Hexagonal Rb3MnCo2F9 from first principles

The starting structure is that of RbCoF3 (P63/mmc), with the Co on one of its sites replaced by Mn.

Method
VASP relaxed the atoms and the lattice in PBE+U, with PBE PAW potentials (F, Mn_pv, Co, Rb_sv), a 520 eV cutoff, Gaussian smearing of 0.05 eV, U = 3.9 eV on Mn d, U = 3.32 eV on Co d and 4×4×2 k-points along the computed cell's own vectors. r2SCAN was run once at that geometry, with no U, from the same starting spins. The spins are collinear and spin–orbit coupling is left out, so no moment has an orbital part. An atom's moment is the part within a sphere round it, so the atoms' moments needn't add up to the cell's. In a test, such moments on V to Ni lay typically 0.2 to 0.4 μB from measured ordered moments. In a test, a search of spin orders like the one below ended with antiparallel spins for three in four known antiferromagnets, and with parallel ones for seven in eight ferromagnets.

Computing times, on virtual CPUs of a shared server
Method | k-points | Work | Runs | Total CPU time
PBE+U (VASP) | 4×4×2 | 1 cell of 30 atoms, relaxed | 4 | 3.9 h
r2SCAN (VASP) | 4×4×2 | 1 cell of 30 atoms, fixed geometry | 1 | 2.5 h
A total includes any relaxation, mostly from another method's geometry, and further runs for band edges, spin states, other properties or references, whose cells and meshes can differ.

The PBE+U formation energy is against the pure elements, each relaxed by the same method but with no U on Mn or Co. It includes the fitted corrections of Wang et al. (2021) that the Materials Project uses: −0.462 eV for each F, −1.668 eV for each Mn and −1.638 eV for each Co. In a test on known compounds, such values lay typically 0.05 eV per atom from measured enthalpies, and over 0.18 in one case of ten. It doesn't show whether the crystal is stable against other compounds.

Structure
The crystal is hexagonal (P63/mmc). Its 30-atom cell in POSCAR format:
Rb3MnCo2F9
1.0
6.0741 0 0
-3.0371 5.2604 0
0 0 14.8777
F Mn Co Rb
18 2 4 6
Direct
0.5188 0.4812 0.25
0.4812 0.9623 0.75
0.1681 0.8319 0.9175
0.8319 0.1681 0.4175
0.3362 0.1681 0.0825
0.6638 0.8319 0.9175
0.6638 0.8319 0.5825
0.1681 0.8319 0.5825
0.8319 0.6638 0.4175
0.4812 0.5188 0.75
0.8319 0.6638 0.0825
0.1681 0.3362 0.9175
0.9623 0.4812 0.25
0.0377 0.5188 0.75
0.3362 0.1681 0.4175
0.5188 0.0377 0.25
0.8319 0.1681 0.0825
0.1681 0.3362 0.5825
0 0 0.5
0 0 0
0.6667 0.3333 0.1548
0.3333 0.6667 0.6548
0.3333 0.6667 0.8452
0.6667 0.3333 0.3452
0 0 0.25
0.3333 0.6667 0.401
0.6667 0.3333 0.901
0.3333 0.6667 0.099
0.6667 0.3333 0.599
0 0 0.75

Spin moments in μB, in the same order of atoms:
PBE+U: 0.06 0.06 0.05 0.05 0.05 0.05 0.05 0.05 0.05 0.06 0.05 0.05 0.06 0.06 0.05 0.06 0.05 0.05 4.69 4.69 2.80 2.80 2.80 2.80 0.00 0.00 0.00 0.00 0.00 0.00
r2SCAN: 0.08 0.08 0.06 0.06 0.06 0.06 0.06 0.06 0.06 0.08 0.06 0.06 0.08 0.08 0.06 0.08 0.06 0.06 4.64 4.64 2.75 2.75 2.75 2.75 0.00 0.00 0.00 0.00 0.00 0.00

Results
Net spin moment of the 30-atom cell: PBE+U gives 22.00 μB, r2SCAN gives 22.00 μB
Formation energy: PBE+U gives −2.774 eV/atom
Volume: PBE+U gives 15.85 Å³ per atom

In PBE+U the state given has parallel spins, and a gap at the computed k-points. Its spins started with sizes of 5 μB on Mn and 4 μB on Co. The crystal was first relaxed from a start with parallel spins, and two other patterns of signs were then tried at that geometry. The first state is the one given. The nearest other had antiparallel spins that don't cancel, with a net moment of 12.00 μB for this cell, and lay 274 meV per atom of Co or Mn above it. An order that wasn't tried may lie lower. The relaxation kept the symmetry of the atoms and their starting spins. Any distortions of under 0.02 Å were then averaged out.